Relaxed structures: GaBi

One point defect at a time was put into GaBi: Bi-on-Ga antisite; Bi interstitial. The perfect cell has 32 atoms. Its lattice was held, and the atoms relaxed.

A neutral Bi-on-Ga antisite in GaBi (F-43m), 32-atom cell, relaxed in PBE (VASP):
{"group": "I-43m", "cell": {"a": 12.905}, "sites": [["Bi", "2a", 0, 0, 0], ["Bi", "8c", 0.1374, 0.1374, 0.1374], ["Bi", "24g", 0.1239, 0.1239, 0.6243], ["Ga", "6b", 0, 0, 0.5], ["Ga", "24g", 0.0024, 0.2532, 0.7468]]}

A neutral Bi interstitial in GaBi (F-43m), 32-atom cell, relaxed in PBE (VASP):
33
Lattice="6.4523 -6.4523 6.4523 6.4523 6.4523 -6.4523 -6.4523 6.4523 6.4523" pbc="T T T"
Ga 4.814 7.979 -4.52
Bi 6.397 3.171 -3.021
Ga 4.673 4.879 -1.581
Ga 1.735 1.496 -1.491
Ga 1.681 7.99 -1.412
Bi 9.92 2.977 -0.058
Bi 6.203 6.694 -0.058
Bi 6.365 0.049 0.142
Bi 3.275 3.139 0.142
Bi -0.044 0.062 0.153
Bi -0.084 6.53 0.193
Bi 7.013 3.787 0.632
Ga 1.458 4.669 1.572
Ga 1.435 11.113 1.615
Ga 4.752 8.04 1.932
Ga 4.786 1.56 1.964
Ga -1.785 7.893 2.065
Bi 9.451 -0.116 3.236
Bi 3.11 6.225 3.236
Bi 3.056 -0.17 3.26
Bi 6.499 -3.311 3.425
Bi -0.085 3.273 3.425
Bi 6.412 3.186 3.572
Ga 4.913 -1.538 4.87
Ga 1.688 1.687 4.87
Ga 1.653 7.899 4.871
Ga 4.764 4.907 5.04
Ga -1.73 4.962 4.962
Ga 2.932 -0.294 6.638
Bi 3.304 3.142 6.645
Bi -3.164 3.182 6.605
Ga 1.443 4.684 8.024
Bi 2.85 -0.376 9.703
